Relaxed structures: Cd6S3Te2Se

In Cd6S3Te2Se, one S atom in 9 was replaced by P, As or Br. All runs used one cell of 36 atoms, in which the atoms and the lattice relaxed.

P substituting for S in Cd6S3Te2Se (P31m), 1 in 9, relaxed in PBE:
36
Lattice="-6.5264 -3.7812 7.2511 -6.5264 3.7812 -7.2511 0 -7.5499 -7.2445" pbc="T T T"
Cd -6.539 -3.775 -11.091
Te -6.541 -3.777 -8.205
Cd -6.415 -6.355 -7.053
Cd -2.286 -6.355 -7.053
Cd -10.877 -6.183 -7.071
Cd -4.351 -2.409 -7.088
Cd -6.447 1.192 -7.057
Cd -8.806 -2.551 -7.046
S -10.877 -6.261 -4.501
S -6.493 -6.295 -4.503
S -2.208 -6.295 -4.503
S -8.723 -2.534 -4.496
S -4.351 -2.48 -4.527
S -6.494 1.238 -4.505
Cd -8.689 -7.557 -3.84
Cd -6.534 -3.779 -3.835
Cd -2.168 -3.779 -3.835
Cd -8.784 0.047 -3.841
Cd -4.351 -7.643 -3.673
Cd -10.877 -3.77 -3.681
Cd -4.351 0.011 -3.692
Te -8.687 -7.558 -0.954
Te -6.502 -3.772 -0.974
Te -2.199 -3.772 -0.974
Se -4.351 -0.001 -0.977
Se -4.351 -7.543 -0.904
Se -10.877 -3.776 -0.938
Te -8.686 -0.019 -0.933
Cd -6.422 -6.332 0.205
Cd -8.781 -2.589 0.194
Cd -4.351 -2.368 0.264
S -8.734 -2.543 2.746
P -4.351 -2.481 2.749
S -6.505 -6.315 2.755
Cd -6.445 -3.734 3.41
Te -6.542 -3.8 6.318

As substituting for S in Cd6S3Te2Se (P31m), 1 in 9, relaxed in PBE:
36
Lattice="-6.5554 -3.793 7.2501 -6.5554 3.793 -7.2501 0 -7.5662 -7.2395" pbc="T T T"
Cd -6.565 -3.777 -11.083
Te -6.573 -3.777 -8.199
Cd -6.439 -6.362 -7.054
Cd -2.301 -6.362 -7.054
Cd -10.926 -6.196 -7.078
Cd -4.37 -2.42 -7.093
Cd -6.471 1.192 -7.063
Cd -8.841 -2.555 -7.042
S -10.926 -6.279 -4.503
S -6.53 -6.3 -4.502
S -2.21 -6.3 -4.502
S -8.758 -2.559 -4.491
S -4.37 -2.486 -4.526
S -6.512 1.245 -4.509
Cd -8.731 -7.57 -3.833
Cd -6.558 -3.787 -3.833
Cd -2.182 -3.787 -3.833
Cd -8.754 0.002 -3.811
Cd -10.926 -3.788 -3.673
Cd -4.37 0.015 -3.705
Cd -4.37 -7.584 -3.64
Te -6.542 -3.785 -0.973
Te -2.198 -3.785 -0.973
Se -4.37 0.025 -0.995
Te -8.723 -7.57 -0.949
Se -4.37 -7.549 -0.882
Se -10.926 -3.788 -0.934
Te -8.717 -0.018 -0.913
Cd -6.455 -6.348 0.208
Cd -8.825 -2.601 0.187
Cd -4.37 -2.36 0.189
S -8.784 -2.548 2.741
S -6.538 -6.352 2.76
As -4.37 -2.493 2.759
Cd -6.542 -3.791 3.439
Te -6.579 -3.811 6.337

Br substituting for S in Cd6S3Te2Se (P31m), 1 in 9, relaxed in PBE:
36
Lattice="-6.6557 -3.838 7.1959 -6.6557 3.838 -7.1959 0 -7.6801 -7.1981" pbc="T T T"
Cd -6.63 -3.822 -10.984
Te -6.644 -3.833 -8.113
Cd -11.093 -6.266 -7.061
Cd -6.556 -6.438 -7.042
Cd -2.318 -6.438 -7.042
Cd -8.952 -2.63 -7.037
Cd -4.437 -2.444 -7.026
Cd -6.531 1.22 -7.049
S -11.093 -6.363 -4.495
S -6.65 -6.393 -4.473
S -2.225 -6.393 -4.473
S -8.888 -2.632 -4.469
S -4.437 -2.527 -4.455
S -6.577 1.275 -4.478
Cd -8.9 -7.66 -3.788
Cd -6.639 -3.844 -3.817
Cd -2.235 -3.844 -3.817
Cd -8.532 -0.203 -3.704
Cd -4.437 -0.009 -3.675
Cd -4.437 -7.327 -3.556
Cd -11.093 -3.874 -3.638
Te -8.886 -7.671 -0.917
Se -4.437 -7.65 -0.895
Se -11.093 -3.852 -0.916
Te -6.699 -3.861 -0.926
Te -2.175 -3.861 -0.926
Te -8.869 0.003 -0.898
Se -4.437 0.052 -0.933
Cd -4.437 -2.443 -0.136
Cd -8.999 -2.618 0.147
Cd -6.578 -6.468 0.159
S -6.642 -6.47 2.727
S -8.953 -2.563 2.717
Br -4.437 -2.511 2.73
Cd -6.998 -4.041 3.492
Te -6.661 -3.835 6.298
